Sr2AuCu (Amm2)

Sr2AuCu was built from Ca2AuCu (Amm2) by replacing Ca by Sr.

We optimised the atoms and lattice with plane-wave r2SCAN in our DFT code, keeping the symmetry. For comparison we relaxed it with PBEsol (our DFT code).

Computing times, on virtual CPUs of a shared AMD EPYC server
Method | k-points | One run
r2SCAN (our DFT code) | 9×10×10 | 2.4 min on 1 CPU
PBEsol (our DFT code) | 9×10×10 | 92 s on 1 CPU
LAK (VASP) | 9×10×10 | not given
OFR2 (VASP) | 9×10×10 | not given
HSE06 (our DFT code) | 7×8×8 | 3.6 min on 6 CPUs
HSEsol+SOC (our DFT code) | 7×8×8 | 5.9 min on 16 CPUs
One run is the wall time to compute the 4-atom cell from scratch, at fixed geometry with those k-points, plus any analysis of its bands, orbitals and charges, which differs between methods.

The plasma energy is the unscreened one, from the bands' slopes on the Fermi surface, which was sampled on a fine grid of its own, and not on the k-mesh. It is not the plasmon's energy, which is shifted by transitions between bands. Among metals that have been measured, Drude fits to optical data mostly come within 10% of such values for simple and noble metals. They are up to about 40% lower for transition metals and their compounds, and lower still for strongly correlated ones. The mean over directions is a root mean square. Spin-orbit coupling can matter with Au: in tests on metals with 5d elements, it lowered the plasma energy by 5% typically and 17% at most. The resistivity is only the part that phonons cause in a perfect, ordered crystal, by the Boltzmann equation with harmonic phonons and no thermal expansion. In tests, half of 74 compounds measured 1.1 to 2 times r2SCAN's value, or 1.2 to 2.1 times PBEsol's, in part from their defects. A quarter measured more, carbides often several times as much, and a few about a third less than was computed. Spin-orbit coupling is left out, and can matter with Au: in tests with Ta, W, Re, Ir and Pt, leaving it out put the resistivity 4 to 36% low. The mean over directions is the inverse of the mean conductivity, and is near a polycrystal's value.

The crystal is orthorhombic (Amm2). Its primitive cell in POSCAR format:
Sr2AuCu
1.0
4.5425 0 0
0 2.2106 5.7444
0 -2.2106 5.7444
Sr Cu Au
2 1 1
Direct
0 0.9982 0.9982
0.5 0.7174 0.7174
0 0.2986 0.2986
0.5 0.4213 0.4213

At 0 K, r2SCAN finds no imaginary vibration in a supercell of 192 atoms.

Formation energy (eV/atom): r2SCAN gives −0.445, PBEsol gives −0.395
Volume per atom (Å³): r2SCAN gives 28.84, PBEsol gives 27.74
Resistivity from phonons at 300 K (mean over directions), in μΩ cm: r2SCAN gives 16.4, PBEsol gives 14.4
Drude plasma energy (mean over directions), in eV: r2SCAN gives 4.15, PBEsol gives 4.17

It has no band gap in r2SCAN. It has none in HSE06 or HSEsol+SOC either.